Relaxed structures: Mg2SeTe

In Mg2SeTe, every Mg atom was replaced by Ca or Cd. Each began in the structure of Mg2SeTe, and the atoms and the lattice relaxed within its symmetry.

Mg2SeTe (P3m1), relaxed in vdW-DF3-opt2 (Quantum ESPRESSO):
{"group": "P3m1", "cell": {"a": 4.395, "c": 7.155}, "sites": [["Mg", "1a", 0, 0, 0.9993], ["Mg", "1b", "1/3", "2/3", 0.4597], ["Se", "1b", "1/3", "2/3", 0.099], ["Te", "1a", 0, 0, 0.6074]]}

Mg2SeTe (P3m1), relaxed in PBE0+SOC (our DFT code):
{"group": "P3m1", "cell": {"a": 4.398, "c": 7.138}, "sites": [["Mg", "1a", 0, 0, 0.9997], ["Mg", "1b", "1/3", "2/3", 0.46], ["Se", "1b", "1/3", "2/3", 0.099], ["Te", "1a", 0, 0, 0.6068]]}

Ca2SeTe (P-6m2), relaxed in LDA (GPAW):
{"group": "P-6m2", "cell": {"a": 5.104, "c": 5.965}, "sites": [["Ca", "1b", 0, 0, 0.5], ["Ca", "1e", "2/3", "1/3", 0], ["Se", "1a", 0, 0, 0], ["Te", "1f", "2/3", "1/3", 0.5]]}

Ca2SeTe (P-6m2), relaxed in vdW-DF3-opt2 (Quantum ESPRESSO):
{"group": "P-6m2", "cell": {"a": 5.179, "c": 6.086}, "sites": [["Ca", "1b", 0, 0, 0.5], ["Ca", "1e", "2/3", "1/3", 0], ["Se", "1a", 0, 0, 0], ["Te", "1f", "2/3", "1/3", 0.5]]}

Ca2SeTe (P-6m2), relaxed in HSE06 (our DFT code):
{"group": "P-6m2", "cell": {"a": 5.228, "c": 6.118}, "sites": [["Ca", "1b", 0, 0, 0.5], ["Ca", "1e", "2/3", "1/3", 0], ["Se", "1a", 0, 0, 0], ["Te", "1f", "2/3", "1/3", 0.5]]}

Ca2SeTe (P-6m2), relaxed in PBE0+SOC (our DFT code):
{"group": "P-6m2", "cell": {"a": 5.226, "c": 6.118}, "sites": [["Ca", "1b", 0, 0, 0.5], ["Ca", "1e", "2/3", "1/3", 0], ["Se", "1a", 0, 0, 0], ["Te", "1f", "2/3", "1/3", 0.5]]}

Cd2SeTe (P3m1), relaxed in vdW-DF3-opt2 (Quantum ESPRESSO):
{"group": "P3m1", "cell": {"a": 4.488, "c": 7.368}, "sites": [["Cd", "1a", 0, 0, 0.9941], ["Cd", "1b", "1/3", "2/3", 0.4624], ["Se", "1b", "1/3", "2/3", 0.1012], ["Te", "1a", 0, 0, 0.6078]]}

Cd2SeTe (P3m1), relaxed in PBE0+SOC (our DFT code):
{"group": "P3m1", "cell": {"a": 4.487, "c": 7.345}, "sites": [["Cd", "1a", 0, 0, 0.9941], ["Cd", "1b", "1/3", "2/3", 0.4632], ["Se", "1b", "1/3", "2/3", 0.1013], ["Te", "1a", 0, 0, 0.607]]}
